Crystal record: Co2Fe2Ru2O9 (P-3c1)

The starting structure is that of Co4Nb2O9 (P-3c1), with the Co on one of its sites replaced by Fe, and Nb replaced by Ru.

VASP relaxed the atoms and the lattice in PBE+U, with PBE PAW potentials (O, Fe_pv, Co, Ru_pv), a 520 eV cutoff, Gaussian smearing of 0.05 eV, U = 5.3 eV on Fe d, U = 3.32 eV on Co d and 5×5×2 k-points along the computed cell's own vectors. r2SCAN was run once at that geometry, with no U, from the same starting spins. The spins are collinear and spin–orbit coupling is left out, so no moment has an orbital part. An atom's moment is the part within a sphere round it, so the atoms' moments needn't add up to the cell's. In a test, such moments on V to Ni lay typically 0.2 to 0.4 μB from measured ordered moments. In a test, a search of spin orders like the one below ended with antiparallel spins for three in four known antiferromagnets, and with parallel ones for seven in eight ferromagnets.

Computing times, on virtual CPUs of a shared Intel Xeon server
Method | k-points | Work | Runs | Total CPU time
PBE+U (VASP) | 5×5×2 | 1 cell of 30 atoms, relaxed | 15 | 30 h
r2SCAN (VASP) | 5×5×2 | 1 cell of 30 atoms, fixed geometry | 1 | 1.9 h
A total includes any relaxation, mostly from another method's geometry, and further runs for band edges, spin states, other properties or references, whose cells and meshes can differ.

In a metal, r2SCAN tends to overstate moments. The PBE+U formation energy is against the pure elements, each relaxed by the same method but with no U on Fe or Co. It includes the fitted corrections of Wang et al. (2021) that the Materials Project uses: −0.687 eV for each O, −2.256 eV for each Fe and −1.638 eV for each Co. In a test on known compounds, such values lay typically 0.05 eV per atom from measured enthalpies, and over 0.18 in one case of ten. It doesn't show whether the crystal is stable against other compounds.

Property | Method and value
Net spin moment of the 30-atom cell | PBE+U gives 0.00 μB, r2SCAN gives 0.00 μB
Formation energy | PBE+U gives −1.433 eV/atom
Volume | PBE+U gives 10.54 Å³ per atom

In PBE+U the state given has antiparallel spins that cancel, and no gap or one of under 0.1 eV. Its spins started with sizes of 5 μB on Fe, 4 μB on Co and 2 μB on Ru. The crystal was first relaxed from a start with parallel spins, and two other patterns of signs were then tried at that geometry. The lower lay 28 meV per atom of Co, Fe or Ru below the first state, so it was relaxed in its turn and is the one given. The first had antiparallel spins that don't cancel, with a net moment of 27.98 μB for this cell. An order that wasn't tried may lie lower. The relaxation kept the symmetry of the atoms and their starting spins. Any distortions of under 0.02 Å were then averaged out.

The crystal is trigonal (P-3c1). Its 30-atom cell in POSCAR format:
Co2Fe2Ru2O9
1.0
5.1384 0 0
-2.5692 4.45 0
0 0 13.8274
O Fe Co Ru
18 4 4 4
Direct
0 0.3214 0.25
0.6786 0.6786 0.25
0.3214 0 0.25
0 0.6786 0.75
0.3214 0.3214 0.75
0.6786 0 0.75
0.0278 0.6813 0.0864
0.3187 0.3465 0.0864
0.6535 0.9722 0.0864
0.6813 0.0278 0.4136
0.3465 0.3187 0.4136
0.9722 0.6535 0.4136
0.9722 0.3187 0.9136
0.6813 0.6535 0.9136
0.3465 0.0278 0.9136
0.3187 0.9722 0.5864
0.6535 0.6813 0.5864
0.0278 0.3465 0.5864
0.3333 0.6667 0.1779
0.6667 0.3333 0.3221
0.6667 0.3333 0.8221
0.3333 0.6667 0.6779
0.3333 0.6667 0.9745
0.6667 0.3333 0.5255
0.6667 0.3333 0.0255
0.3333 0.6667 0.4745
0 0 0.158
0 0 0.342
0 0 0.842
0 0 0.658

Spin moments in μB, in the same order of atoms:
PBE+U: 0.00 0.00 0.00 0.00 0.00 0.00 0.11 0.11 0.11 −0.11 −0.11 −0.11 0.11 0.11 0.11 −0.11 −0.11 −0.11 4.22 −4.22 4.22 −4.22 −2.58 2.58 −2.58 2.58 0.75 −0.75 0.75 −0.75
r2SCAN: 0.00 0.00 0.00 0.00 0.00 0.00 0.04 0.04 0.04 −0.04 −0.04 −0.04 0.04 0.04 0.04 −0.04 −0.04 −0.04 3.94 −3.94 3.94 −3.94 −2.57 2.57 −2.57 2.57 0.75 −0.75 0.75 −0.75